Sc4Sb2Se9 (Cm)

This crystal was modelled from Bi4Sb2Te9 (Cm; itself made from Bi2Te3 by substitution) by replacing Te by Se, then replacing Bi by Sc.

The geometry is from r2SCAN+D3(BJ) (VASP, 450 eV cutoff) under symmetry constraints. Single-point runs followed with the hybrid HSE06+D3(BJ) (VASP).

Computing times, on virtual CPUs of a shared Intel Xeon server
Method | k-points | One run
r2SCAN+D3(BJ) (VASP) | 6×6×6 | 4.7 min on 8 CPUs
r2SCAN+rVV10 (VASP) | 6×6×6 | 8.8 min on 6 CPUs
MS-PBEl (VASP) | 6×6×6 | 8 min on 6 CPUs
HSE06+D3(BJ) (VASP) | 4×4×4 | 1.8 h on 16 CPUs
One run is the wall time to compute the 15-atom cell from scratch, at fixed geometry with those k-points, plus any analysis of its bands, orbitals and charges, which differs between methods.

Spin-orbit coupling is left out of the properties listed below, though the crystal holds Sb.

The crystal is monoclinic (Cm). Its primitive cell in POSCAR format:
Sc4Sb2Se9
1.0
0 -3.8937 0
-9.5537 1.9469 0.0079
-1.1842 1.9469 -10.0887
Sb Se Sc
2 9 4
Direct
0.8686 0.2036 0.5336
0.5378 0.2071 0.8686
0.9638 0.6671 0.2604
0.9982 0.9897 0.0066
0.7085 0.3304 0.0867
0.6278 0.6641 0.5915
0.6624 0.9934 0.3314
0.3684 0.345 0.3919
0.2966 0.6665 0.9266
0.3236 0.98 0.6672
0.0537 0.3693 0.7381
0.182 0.1641 0.1998
0.4686 0.8054 0.1318
0.1373 0.8061 0.4685
0.8028 0.8082 0.7975

Property | Method and value
Band gap (eV) | r2SCAN+D3(BJ) gives 0.98, HSE06+D3(BJ) gives 1.38
Formation energy (eV/atom) | r2SCAN+D3(BJ) gives −1.382
Volume per atom (Å³) | r2SCAN+D3(BJ) gives 25.02
Harmonic-mean hole mass (m_e) | r2SCAN+D3(BJ) gives 0.89

In r2SCAN+D3(BJ) the gap is direct; the valence edge is mainly Se p; the conduction edge is mainly Sc d. The machine-learned potential PET-OMAD-S+D3(BJ) disagrees on the volume per atom, giving 22.87 Å³.

At 0 K, the machine-learned potential PET-OMAD-S+D3(BJ) finds no imaginary vibration in a supercell of 60 atoms.